Computed properties of Hf3Zr5N8 (P3m1)

The starting structure is that of ZrN (P-3m1), with 3/8 of the Zr replaced by Hf in one ordered arrangement.

Method
r2SCAN: meta-GGA DFT (VASP), gave the structure
LDA: plane-wave DFT (Quantum ESPRESSO), relaxed for itself
MACE-MPA-0: machine-learned potential, relaxed for itself

Computing times, on virtual CPUs of a shared server
Method | k-points | One run
r2SCAN (VASP) | 11×11×2 | not given
r2SCAN (GPAW) | 11×11×2 | 14 min on 8 CPUs
LDA (Quantum ESPRESSO) | 11×11×2 | not given
MACE-MPA-0 | n/a | under 1 s on 1 CPU
One run is the wall time to compute the 16-atom cell from scratch, at fixed geometry with those k-points, plus any analysis of its bands, orbitals and charges, which differs between methods.

The density of states is a broadened average over interpolated bands, and can be 20% or more from the value at the Fermi level itself. The k-mesh alone can make changes of about 3% in the density of states, so its trend here is hardly resolved.

Properties
Property | Method and value
Formation energy (eV/atom) | r2SCAN gives −1.956, LDA gives −2.151, MACE-MPA-0 gives −1.730
Volume per atom (Å³) | r2SCAN gives 11.86, LDA gives 11.41, MACE-MPA-0 gives 12.04
Bulk modulus (GPa) | MACE-MPA-0 gives 245
Density of states within 0.4 eV of E_F (states/eV per atom) | r2SCAN gives 0.25, LDA gives 0.25

It has no band gap in r2SCAN, and the states at the Fermi level are mainly Zr d and Hf d.

Stability
At 0 K, MACE-MPA-0 finds no imaginary vibration in a supercell of 64 atoms.

Structure
The crystal is trigonal (P3m1). Its primitive cell in extended XYZ format, in Å:
16
Lattice="3.1663 0 0 -1.5831 2.7421 0 0 0 21.8491" pbc="T T T"
N 0 1.828 0.04
N 0 1.828 2.72
N 0 1.828 5.4
N 0 1.828 8.167
N 0 1.828 10.92
N 0 1.828 13.675
N 0 1.828 16.441
N 0 1.828 19.11
Zr 0 0 9.547
Zr 1.583 0.914 6.798
Zr 0 0 15.045
Zr 1.583 0.914 12.296
Zr 0 0 20.496
Hf 0 0 4.073
Hf 1.583 0.914 1.371
Hf 1.583 0.914 17.771